Computed properties of K4Na3LiP2I2 (Fmm2)

This crystal was derived from K2Li2PBr (P4mm; itself made from KLiS by substitution) by replacing Br by I, then replacing 75% of the Li by Na in an ordered pattern.

How was it computed?
We optimised the atoms and lattice with plane-wave PBEsol in Quantum ESPRESSO, keeping the symmetry. We then ran the hybrid HSE06@PBE (GPAW) and SCAN (VASP) on the result. For comparison we relaxed it with the machine-learned potential SevenNet-l3i5.

Computing times, on virtual CPUs of a shared server
Method | k-points | One run
PBEsol (Quantum ESPRESSO) | 4×4×4 | 3.9 min on 8 CPUs
SCAN (VASP) | 4×4×4 | not given
HSE06@PBE (GPAW) | 3×3×3 | not given
SevenNet-l3i5 | n/a | under 1 s on 1 CPU
One run is the wall time to compute the 12-atom cell from scratch, at fixed geometry with those k-points, plus any analysis of its bands, orbitals and charges, which differs between methods.

Spin-orbit coupling is left out of the properties listed below, though the crystal holds I. The formation energy's elemental references include the I2 molecule and orthorhombic P.

What does the calculation predict?
Property | Method and value
Band gap (eV) | PBEsol gives 0.52, HSE06@PBE gives 1.25, SCAN gives 0.96
Formation energy (eV/atom) | PBEsol gives −0.723, SevenNet-l3i5 gives −0.708
Volume per atom (Å³) | PBEsol gives 31.56, SevenNet-l3i5 gives 33.49
Bulk modulus (GPa) | SevenNet-l3i5 gives 14

In PBEsol the gap is indirect; the valence edge is mainly P p. Local-orbital optB88-vdW in the program CP2K has no result, as it failed a test of convergence.

What is known of its stability?
At 0 K, SevenNet-l3i5 finds no imaginary vibration in a supercell of 48 atoms.

Where are the atoms?
data_K4Na3LiP2I2
_symmetry_space_group_name_H-M 'Fmm2'
_symmetry_Int_Tables_number 42
_cell_length_a 9.45
_cell_length_b 9.835
_cell_length_c 16.301
_cell_angle_alpha 90
_cell_angle_beta 90
_cell_angle_gamma 90
loop_
_atom_site_label
_atom_site_fract_x
_atom_site_fract_y
_atom_site_fract_z
Na1 0.25 0.25 0.2323
Na2 0 0 0.7329
Li1 0 0 0.1959
P1 0.2425 0 0.1463
K1 0 0.2619 0.0847
K2 0.2533 0 0.4481
I1 0 0.2509 0.3741